Relaxed structures: CrPO4F

In CrPO4F, one O atom in 16 (site 1 of 2) was replaced by N or Cl. All runs used one cell of 28 atoms, in which the atoms and the lattice relaxed.

N substituting for O (site 1 of 2) in CrPO4F (C2/c), 1 in 16, spin-polarized, relaxed in r2SCAN:
28
Lattice="-6.787 0.0325 0.0273 0.0725 -3.851 6.379 0.0358 3.6945 6.2828" pbc="T T T"
F -0.722 0.608 1.645
O -3.325 0.081 2.189
Cr -1.724 -0.048 3.126
O -1.877 1.696 3.721
N -5.291 -2.139 3.883
O -0.063 -0.132 4.112
F -2.681 -0.701 4.662
P -2.642 2.521 4.779
P -6.108 -1.129 4.949
O -0.23 -2.152 5.636
O -3.583 1.619 5.603
O -1.647 3.151 5.764
O -5.093 -0.504 5.87
Cr -6.745 3.698 6.313
Cr -3.309 -0.061 6.357
O -1.581 0.414 6.829
O -5.013 -3.312 6.905
O -3.1 -1.761 7.051
O -6.461 2.028 7.059
P -0.622 1.074 7.828
P -4.059 -2.638 7.905
F -3.974 0.582 8.021
O -6.606 0.006 8.522
O -1.425 1.89 8.868
O -4.78 -1.827 8.952
Cr -4.979 0.043 9.555
O -3.321 -0.206 10.484
F -5.952 -0.749 11.021

N substituting for O (site 1 of 2) in CrPO4F (C2/c), 1 in 16, spin-polarized, relaxed in PBEsol:
28
Lattice="-6.7868 0.0143 0.031 0.0586 -3.8567 6.3545 0.0423 3.7112 6.2654" pbc="T T T"
F -0.737 0.596 1.63
O -3.318 0.057 2.187
Cr -1.722 -0.05 3.12
O -1.894 1.71 3.676
N -5.32 -2.172 3.848
O -0.076 -0.115 4.1
F -2.672 -0.695 4.651
P -2.644 2.523 4.756
P -6.11 -1.149 4.926
O -0.24 -2.149 5.62
O -3.572 1.623 5.6
O -1.62 3.181 5.705
O -5.074 -0.513 5.828
Cr -3.308 -0.069 6.335
Cr -6.74 3.704 6.297
O -1.591 0.391 6.83
O -5.053 -3.336 6.919
O -3.11 -1.775 7.039
O -6.458 2.023 7.032
P -0.617 1.085 7.804
P -4.07 -2.646 7.895
F -3.979 0.566 8.005
O -6.571 -0.021 8.478
O -1.407 1.888 8.865
O -4.787 -1.832 8.958
Cr -4.99 0.059 9.527
O -3.369 -0.192 10.465
F -5.954 -0.737 10.987

Cl substituting for O (site 1 of 2) in CrPO4F (C2/c), 1 in 16, spin-polarized, relaxed in r2SCAN:
28
Lattice="-6.6283 0.0128 0.0262 0.0608 -3.8589 6.2969 0.0478 4.1571 6.4801" pbc="T T T"
O -4.964 0.418 0.726
F -0.927 0.682 1.496
O -3.376 0.563 2.63
Cr -1.639 0.125 3.178
O -6.505 -0.304 3.766
O -1.417 1.832 3.946
Cl -4.29 -2.066 3.953
P -2.384 2.705 4.761
P -5.815 -1.052 4.882
F -2.307 -0.435 4.897
O -0.043 -2.112 5.514
O -3.299 1.885 5.691
O -5.037 -0.135 5.785
Cr 0.018 4.114 6.444
Cr -3.238 0.194 6.459
O -3.227 -1.571 7.11
O -1.599 0.597 7.282
O -6.525 2.437 7.252
P -4.148 -2.483 7.93
F -4.189 0.795 7.976
P -0.818 1.597 8.136
O -5.175 -1.644 8.75
O -1.739 2.499 8.964
O 0.042 0.741 9.096
Cr -4.953 -0.008 9.519
O -3.203 -0.409 10.039
F -5.637 -0.481 11.232
O -1.573 -0.13 11.91

Cl substituting for O (site 1 of 2) in CrPO4F (C2/c), 1 in 16, spin-polarized, relaxed in PBEsol:
28
Lattice="-6.611 0.0219 0.0216 0.0702 -3.8841 6.2906 0.0464 4.1598 6.4587" pbc="T T T"
O -4.963 0.441 0.712
F -0.918 0.673 1.495
O -3.36 0.557 2.607
Cr -1.64 0.121 3.168
O -6.5 -0.305 3.768
Cl -4.274 -2.075 3.927
O -1.412 1.818 3.932
P -2.383 2.694 4.754
P -5.799 -1.075 4.872
F -2.318 -0.445 4.873
O -0.054 -2.15 5.507
O -3.31 1.868 5.674
O -5.008 -0.159 5.783
Cr -3.221 0.184 6.443
Cr 0.021 4.117 6.427
O -3.189 -1.575 7.093
O -1.599 0.6 7.241
O -6.489 2.455 7.224
P -4.125 -2.482 7.915
F -4.156 0.782 7.962
P -0.809 1.6 8.113
O -5.155 -1.638 8.731
O -1.749 2.503 8.93
O 0.052 0.732 9.063
Cr -4.925 0 9.507
O -3.191 -0.414 10.038
F -5.612 -0.48 11.208
O -1.543 -0.17 11.899
